Crystal record: AgCuNiSnTe4 (I-4)

AgCuNiSnTe4 was built from AgCuZnSnTe4 (I-4) by replacing Zn by Ni.

Method
r2SCAN: meta-GGA DFT (our DFT code), gave the structure
PBEsol: plane-wave DFT (our DFT code), relaxed for itself
MACE-MPA-0: machine-learned potential, relaxed for itself

Computing times, on virtual CPUs of a shared AMD EPYC server
Method | k-points | One run
r2SCAN (our DFT code) | 8×8×8 | 4.3 min on 1 CPU
PBEsol (our DFT code) | 8×8×8 | 2.9 min on 1 CPU
r2SCAN (our DFT code, second run) | 8×8×8 | 2.7 min on 1 CPU
HSE06 (VASP) | 4×4×4 | not given
MACE-MPA-0 | n/a | under 1 s on 1 CPU
One run is the wall time to compute the 8-atom cell from scratch, at fixed geometry with those k-points, plus any analysis of its bands, orbitals and charges, which differs between methods.

The properties listed below are for a state with no moment on Ni. The density of states is a broadened average over interpolated bands, and can be 20% or more from the value at the Fermi level itself.

Structure
The crystal is tetragonal (I-4). Its primitive cell in fractional coordinates:
a, b, c = 7.485, 7.485, 7.485 Å; α, β, γ = 131.79°, 131.79°, 70.56°
Cu 0.5 0.5 0
Ni 0.25 0.75 0.5
Ag 0 0 0
Sn 0.75 0.25 0.5
Te 0.1669 0.6382 0.0532
Te 0.3618 0.415 0.5287
Te 0.585 0.1136 0.9468
Te 0.8864 0.8331 0.4713

Properties
Formation energy (eV/atom): r2SCAN gives −0.125, PBEsol gives −0.067, MACE-MPA-0 gives −0.143
Volume per atom (Å³): r2SCAN gives 28.55, PBEsol gives 27.74, MACE-MPA-0 gives 29.28
Bulk modulus (GPa): MACE-MPA-0 gives 46
Density of states at E_F (states/eV per atom): r2SCAN gives 0.68, PBEsol gives 0.63
Highest phonon at Γ (cm⁻¹): r2SCAN gives 215, PBEsol gives 231, MACE-MPA-0 gives 211

It has no band gap in r2SCAN, and the states at the Fermi level are mainly Te p and Ni d.

Stability
At 0 K, r2SCAN finds no imaginary vibration at the zone centre.